Crystal record: YGa4N5 (I4/m)

This crystal was modelled from ScIn4N5 (I4/m; itself made from InN by substitution) by replacing In by Ga, then replacing Sc by Y.

Structure relaxed by r2SCAN in our DFT code. Also run on that structure: the hybrid HSE06 (VASP). Relaxed separately: PBEsol (our DFT code).

Computing times, on virtual CPUs of a shared Intel Xeon server
Method | k-points | One run
r2SCAN (our DFT code) | 7×7×7 | 1.7 min on 1 CPU
PBEsol (our DFT code) | 7×7×7 | 90 s on 1 CPU
OFR2 (VASP) | 7×7×7 | not given
HSE06 (VASP) | 4×4×4 | not given
RPA@r2SCAN (VASP) | n/a | not given
One run is the wall time to compute the 10-atom cell from scratch, at fixed geometry with those k-points, plus any analysis of its bands, orbitals and charges, which differs between methods. The RPA's time for a cell covers about twenty starts of its program, on the primitive cell and several k-meshes, which count as one run.

A machine-learned potential finds that this structure, once disturbed, distorts and gains at least 87 meV per atom.

{"space_group": "I4/m (No. 87)", "abc_angstrom": [6.791, 6.791, 4.602], "angles": [90, 90, 90], "sites": [["N", "8h", 0.3194, 0.115, 0], ["N", "2b", 0, 0, 0.5], ["Y", "2a", 0, 0, 0], ["Ga", "8h", 0.1999, 0.4016, 0]]}

Y has 6 N at 2.30 to 2.31 Å; Ga has 6 N at 1.98 to 2.31 Å.

Band gap (eV): r2SCAN gives 1.72, HSE06 gives 2.48, PBEsol gives 1.21
Formation energy (eV/atom): r2SCAN gives −0.462, PBEsol gives −0.437
Volume per atom (Å³): r2SCAN gives 10.61, PBEsol gives 10.55
Harmonic-mean electron mass (m_e): r2SCAN gives 0.268, PBEsol gives 0.257
Harmonic-mean hole mass (m_e): r2SCAN gives 0.46, PBEsol gives 0.42
Long-wavelength refractive index: r2SCAN gives 2.85, PBEsol gives 3.03

In r2SCAN the gap is indirect; the valence edge is mainly N p; the conduction edge is mainly Ga s. The tight-binding model GFN1-xTB has no result, as its cell changes shape by over a third as it relaxes.

At 0 K, r2SCAN finds it unstable, with imaginary vibration at the zone centre (down to 267i cm⁻¹). The RPA's numerical error is about 5 meV per atom in a crystal with a clear gap and 15 in one without, or at times three times that, so it doesn't resolve smaller differences. In RPA@r2SCAN (VASP), at the r2SCAN geometry, this crystal's formation energy from the elements is −0.445 eV/atom.